Relaxed structures: W2B

The amount of Pb in W2B was varied, by putting it in place of one W atom in cells of 24 and 6 atoms. In each cell the atoms and the lattice relaxed.

Pb substituting for W in W2B (I4/mcm), 6.25% Pb, relaxed in r2SCAN (VASP):
{"group": "Imm2", "cell": {"a": 8.002, "b": 9.545, "c": 7.904}, "sites": [["B", "8e", 0.2354, 0.1457, 0.7461], ["B", "8e", 0.2486, 0.1289, 0.2488], ["Pb", "2b", 0, 0.5, 0.3402], ["W", "2a", 0, 0, 0.3309], ["W", "2a", 0, 0, 0.6737], ["W", "2b", 0, 0.5, 0.6834], ["W", "4c", 0.1618, 0, 0.0008], ["W", "4c", 0.1751, 0.5, 0.0013], ["W", "4d", 0, 0.2486, 0.1682], ["W", "4d", 0, 0.2555, 0.8322], ["W", "8e", 0.1694, 0.2506, 0.4968]]}

Pb substituting for W in W2B (I4/mcm), 6.25% Pb, relaxed in PBEsol (GPAW):
{"group": "Imm2", "cell": {"a": 7.963, "b": 9.511, "c": 7.859}, "sites": [["B", "8e", 0.2354, 0.1435, 0.7463], ["B", "8e", 0.2486, 0.1279, 0.2488], ["Pb", "2b", 0, 0.5, 0.3403], ["W", "2a", 0, 0, 0.3311], ["W", "2a", 0, 0, 0.6729], ["W", "2b", 0, 0.5, 0.683], ["W", "4c", 0.1621, 0, 0.0006], ["W", "4c", 0.1748, 0.5, 0.0015], ["W", "4d", 0, 0.2488, 0.1682], ["W", "4d", 0, 0.2552, 0.8321], ["W", "8e", 0.1693, 0.2504, 0.4969]]}

Pb substituting for W in W2B (I4/mcm), 25% Pb, relaxed in r2SCAN (VASP):
6
Lattice="-2.9908 3.0829 2.3713 2.9908 -3.0829 2.3713 2.7808 2.8668 -2.3713" pbc="T T T"
W 1.919 1.042 0.004
Pb 0.859 3.741 0.004
B 0.046 0.049 0.9
W 1.696 -0.975 2.375
W 0.854 1.942 2.375
B 0.046 0.049 3.849

Pb substituting for W in W2B (I4/mcm), 25% Pb, relaxed in PBEsol (GPAW):
6
Lattice="-2.972 3.0487 2.361 2.972 -3.0487 2.361 2.7733 2.8447 -2.361" pbc="T T T"
W 1.916 1.032 0.004
Pb 0.854 3.713 0.004
B 0.043 0.055 0.906
W 1.701 -0.975 2.365
W 0.85 1.921 2.365
B 0.043 0.055 3.823
